Relaxed structures: Sn

Films of Sn with (10-10) faces were cut to different thicknesses. Hydrogen caps every broken bond. The in-plane lattice was held at the bulk's, and all atoms relaxed.

The (10-10) surface of Sn (P63/mmc), 11.9 Å film, hydrogen-capped, relaxed in PBEsol (GPAW):
16
Lattice="4.5988 0 0 0 7.5584 0 0 0 25.5894" pbc="T T F"
H 2.299 3.861 6.567
H 2.299 7.476 6.567
Sn 2.299 0.485 8.204
Sn 2.299 3.294 8.204
Sn 0 4.258 9.491
Sn 0 7.08 9.491
Sn 0 0.474 12.134
Sn 0 3.305 12.134
Sn 2.299 4.253 13.456
Sn 2.299 7.085 13.456
Sn 2.299 0.478 16.099
Sn 2.299 3.301 16.099
Sn 0 4.264 17.385
Sn 0 7.073 17.385
H 0 0.082 19.022
H 0 3.697 19.022
